Relaxed structures: Na2CO3

In Na2CO3, a fraction x of the Na atoms was replaced by Li. Every composition used one cell of 12 atoms with 4 of these sites, and the atoms and the lattice relaxed.

Na3LiC2O6 (P-6m2), unstable to distortion according to a learned potential, relaxed in PBEsol:
{"group": "P-6m2", "cell": {"a": 5.15, "c": 6.313}, "sites": [["C", "1b", 0, 0, 0.5], ["C", "1c", "1/3", "2/3", 0], ["Li", "1a", 0, 0, 0], ["Na", "1d", "1/3", "2/3", 0.5], ["Na", "2i", "2/3", "1/3", 0.2503], ["O", "3j", 0.0443, 0.5222, 0], ["O", "3k", 0.289, 0.1445, 0.5]]}

Na3LiC2O6 (P-6m2), unstable to distortion according to a learned potential, relaxed in r2SCAN:
{"group": "P-6m2", "cell": {"a": 5.153, "c": 6.216}, "sites": [["C", "1b", 0, 0, 0.5], ["C", "1c", "1/3", "2/3", 0], ["Li", "1a", 0, 0, 0], ["Na", "1d", "1/3", "2/3", 0.5], ["Na", "2i", "2/3", "1/3", 0.2502], ["O", "3j", 0.0455, 0.5227, 0], ["O", "3k", 0.2879, 0.1439, 0.5]]}

NaLiCO3 (P63/mmc), unstable to distortion according to a learned potential, relaxed in PBEsol:
{"group": "P6_3/mmc", "cell": {"a": 5.067, "c": 6.431}, "sites": [["C", "2d", "1/3", "2/3", 0.75], ["Li", "2c", "1/3", "2/3", 0.25], ["Na", "2a", 0, 0, 0], ["O", "6h", 0.1867, 0.3734, 0.75]]}

NaLiCO3 (P63/mmc), unstable to distortion according to a learned potential, relaxed in r2SCAN:
{"group": "P6_3/mmc", "cell": {"a": 5.079, "c": 6.325}, "sites": [["C", "2d", "1/3", "2/3", 0.75], ["Li", "2c", "1/3", "2/3", 0.25], ["Na", "2a", 0, 0, 0], ["O", "6h", 0.1875, 0.3751, 0.75]]}

NaLi3C2O6 (P-3m1), unstable to distortion according to a learned potential, relaxed in PBEsol:
{"group": "P-3m1", "cell": {"a": 4.965, "c": 6.042}, "sites": [["C", "2d", "1/3", "2/3", 0.776], ["Li", "1a", 0, 0, 0], ["Li", "2d", "1/3", "2/3", 0.1982], ["Na", "1b", 0, 0, 0.5], ["O", "6i", 0.1837, 0.3675, 0.7778]]}

NaLi3C2O6 (P-3m1), unstable to distortion according to a learned potential, relaxed in r2SCAN:
{"group": "P-3m1", "cell": {"a": 4.969, "c": 5.982}, "sites": [["C", "2d", "1/3", "2/3", 0.7742], ["Li", "1a", 0, 0, 0], ["Li", "2d", "1/3", "2/3", 0.2032], ["Na", "1b", 0, 0, 0.5], ["O", "6i", 0.1844, 0.3688, 0.7759]]}

Li2CO3 (P63/mmc), unstable to distortion according to a learned potential, relaxed in HSE06:
{"group": "P6_3/mmc", "cell": {"a": 4.879, "c": 5.561}, "sites": [["C", "2d", "1/3", "2/3", 0.75], ["Li", "2a", 0, 0, 0], ["Li", "2c", "1/3", "2/3", 0.25], ["O", "6h", 0.1825, 0.3649, 0.75]]}

Li2CO3 (P63/mmc), unstable to distortion according to a learned potential, relaxed in PBEsol:
{"group": "P6_3/mmc", "cell": {"a": 4.887, "c": 5.495}, "sites": [["C", "2d", "1/3", "2/3", 0.75], ["Li", "2a", 0, 0, 0], ["Li", "2c", "1/3", "2/3", 0.25], ["O", "6h", 0.1815, 0.363, 0.75]]}

Li2CO3 (P63/mmc), unstable to distortion according to a learned potential, relaxed in r2SCAN:
{"group": "P6_3/mmc", "cell": {"a": 4.888, "c": 5.474}, "sites": [["C", "2d", "1/3", "2/3", 0.75], ["Li", "2a", 0, 0, 0], ["Li", "2c", "1/3", "2/3", 0.25], ["O", "6h", 0.182, 0.3641, 0.75]]}
